Relaxed structures: AgCuSn

In AgCuSn, every Sn atom was replaced by In or Bi. Each began in the structure of AgCuSn, and the atoms and the lattice relaxed within its symmetry.

AgCuSn (I4/mmm), relaxed in PBEsol+D3(BJ) (GPAW):
{"group": "I4/mmm", "cell": {"a": 4.04, "c": 12.507}, "sites": [["Ag", "4e", 0, 0, 0.1341], ["Cu", "4c", 0, 0.5, 0], ["Sn", "4e", 0, 0, 0.3514]]}

AgCuSn (I4/mmm), relaxed in MS-PBEl (VASP):
{"group": "I4/mmm", "cell": {"a": 4.15, "c": 12.616}, "sites": [["Ag", "4e", 0, 0, 0.1339], ["Cu", "4c", 0, 0.5, 0], ["Sn", "4e", 0, 0, 0.3556]]}

AgCuSn (I4/mmm), relaxed in LDA (CP2K):
{"group": "I4/mmm", "cell": {"a": 4.1, "c": 12.455}, "sites": [["Ag", "4e", 0, 0, 0.1313], ["Cu", "4c", 0, 0.5, 0], ["Sn", "4e", 0, 0, 0.3527]]}

AgCuIn (I4/mmm), unstable to distortion according to a learned potential, relaxed in PBEsol (VASP):
{"group": "I4/mmm", "cell": {"a": 3.989, "c": 13.191}, "sites": [["Ag", "4e", 0, 0, 0.1319], ["Cu", "4c", 0, 0.5, 0], ["In", "4e", 0, 0, 0.3444]]}

AgCuIn (I4/mmm), unstable to distortion according to a learned potential, relaxed in PBEsol+D3(BJ) (GPAW):
{"group": "I4/mmm", "cell": {"a": 3.912, "c": 13.074}, "sites": [["Ag", "4e", 0, 0, 0.1334], ["Cu", "4c", 0, 0.5, 0], ["In", "4e", 0, 0, 0.3432]]}

AgCuIn (I4/mmm), unstable to distortion according to a learned potential, relaxed in MS-PBEl (VASP):
{"group": "I4/mmm", "cell": {"a": 4.026, "c": 13.216}, "sites": [["Ag", "4e", 0, 0, 0.132], ["Cu", "4c", 0, 0.5, 0], ["In", "4e", 0, 0, 0.3457]]}

AgCuIn (I4/mmm), unstable to distortion according to a learned potential, relaxed in LDA (CP2K):
{"group": "I4/mmm", "cell": {"a": 3.966, "c": 13.037}, "sites": [["Ag", "4e", 0, 0, 0.1323], ["Cu", "4c", 0, 0.5, 0], ["In", "4e", 0, 0, 0.3452]]}

AgCuBi (I4/mmm), relaxed in PBEsol (VASP):
{"group": "I4/mmm", "cell": {"a": 4.248, "c": 12.951}, "sites": [["Ag", "4e", 0, 0, 0.1205], ["Bi", "4e", 0, 0, 0.3485], ["Cu", "4c", 0, 0.5, 0]]}

AgCuBi (I4/mmm), relaxed in PBEsol+D3(BJ) (GPAW):
{"group": "I4/mmm", "cell": {"a": 4.169, "c": 12.815}, "sites": [["Ag", "4e", 0, 0, 0.1225], ["Bi", "4e", 0, 0, 0.3469], ["Cu", "4c", 0, 0.5, 0]]}

AgCuBi (I4/mmm), relaxed in MS-PBEl (VASP):
{"group": "I4/mmm", "cell": {"a": 4.286, "c": 12.969}, "sites": [["Ag", "4e", 0, 0, 0.1212], ["Bi", "4e", 0, 0, 0.3506], ["Cu", "4c", 0, 0.5, 0]]}

AgCuBi (I4/mmm), relaxed in LDA (CP2K):
{"group": "I4/mmm", "cell": {"a": 4.244, "c": 12.767}, "sites": [["Ag", "4e", 0, 0, 0.1194], ["Bi", "4e", 0, 0, 0.3488], ["Cu", "4c", 0, 0.5, 0]]}

AgCuBi (I4/mmm), held on the lattice of AgCuSn, relaxed in r2SCAN (VASP):
{"group": "I4/mmm", "cell": {"a": 4.184, "c": 12.631}, "sites": [["Ag", "4e", 0, 0, 0.1236], ["Bi", "4e", 0, 0, 0.3498], ["Cu", "4c", 0, 0.5, 0]]}

AgCuBi (I4/mmm), held on the lattice of AgCuSn, relaxed in PBEsol (VASP):
{"group": "I4/mmm", "cell": {"a": 4.124, "c": 12.591}, "sites": [["Ag", "4e", 0, 0, 0.123], ["Bi", "4e", 0, 0, 0.3466], ["Cu", "4c", 0, 0.5, 0]]}

AgCuBi (I4/mmm), held on the lattice of AgCuSn, relaxed in PBEsol+D3(BJ) (GPAW):
{"group": "I4/mmm", "cell": {"a": 4.039, "c": 12.507}, "sites": [["Ag", "4e", 0, 0, 0.1248], ["Bi", "4e", 0, 0, 0.3454], ["Cu", "4c", 0, 0.5, 0]]}

AgCuBi (I4/mmm), held on the lattice of AgCuSn, relaxed in MS-PBEl (VASP):
{"group": "I4/mmm", "cell": {"a": 4.149, "c": 12.62}, "sites": [["Ag", "4e", 0, 0, 0.1237], ["Bi", "4e", 0, 0, 0.3479], ["Cu", "4c", 0, 0.5, 0]]}

AgCuBi (I4/mmm), held on the lattice of AgCuSn, relaxed in LDA (CP2K):
{"group": "I4/mmm", "cell": {"a": 4.1, "c": 12.455}, "sites": [["Ag", "4e", 0, 0, 0.1224], ["Bi", "4e", 0, 0, 0.3466], ["Cu", "4c", 0, 0.5, 0]]}
